Ga6PSb5 (Pmmm)

This crystal was modelled from In6AsSb5 (Pmmm; itself made from InSb by substitution) by replacing As by P, then replacing In by Ga.

Method
Structure relaxed by PBEsol in the program VASP. Also run on that structure: the hybrid HSE06 (VASP).

Computing times, on virtual CPUs of a shared Intel Xeon server
Method | k-points | One run
PBEsol (VASP) | 9×4×3 | 5.1 min on 1 CPU
SCAN+rVV10 (VASP) | 9×4×3 | 6.7 min on 2 CPUs
HSE06 (VASP) | 10×4×4 | 82 min on 16 CPUs
One run is the wall time to compute the 12-atom cell from scratch, at fixed geometry with those k-points, plus any analysis of its bands, orbitals and charges, which differs between methods. HSE06 (VASP) takes its exact exchange from every second k-point along each axis.

A machine-learned potential finds that this structure, once disturbed, distorts and gains at least 120 meV per atom. The formation energy's elemental references include orthorhombic P. HSE06 tends to make a metal's bands too wide and its moments too large, so a GGA is often nearer to measurement. The density of states is a broadened average over interpolated bands, and can be 20% or more from the value at the Fermi level itself.

Properties
Property | Method and value
Formation energy (eV/atom) | PBEsol gives 0.117
Volume per atom (Å³) | PBEsol gives 21.36
Density of states within 0.4 eV of E_F (states/eV per atom) | PBEsol gives 0.49, HSE06 gives 0.38
Highest phonon at Γ (cm⁻¹) | PBEsol gives 147

It has no band gap in PBEsol, and the states at the Fermi level are mainly Sb p and Ga p. It has none in HSE06 either. r2SCAN in the program VASP has no result, as it relaxes the parent to another structure. The machine-learned potential PET-OMAD-S has no result, as it relaxes the parent to another structure.

Stability
At 0 K, PBEsol finds it unstable, with imaginary vibration at the zone centre (down to 46i cm⁻¹). In PBEsol it is unstable against its elements.

Structure
Orthorhombic, Pmmm (No. 47), with a = 3.190 Å, b = 7.269 Å, c = 11.052 Å
P 1h (1/2, 1/2, 1/2)
Ga 2m (0, 0.211, 0), 4u (0, 0.293, 0.3551)
Sb 2t (1/2, 1/2, 0.1511), 2s (1/2, 0, 0.1970), 1d (1/2, 0, 1/2)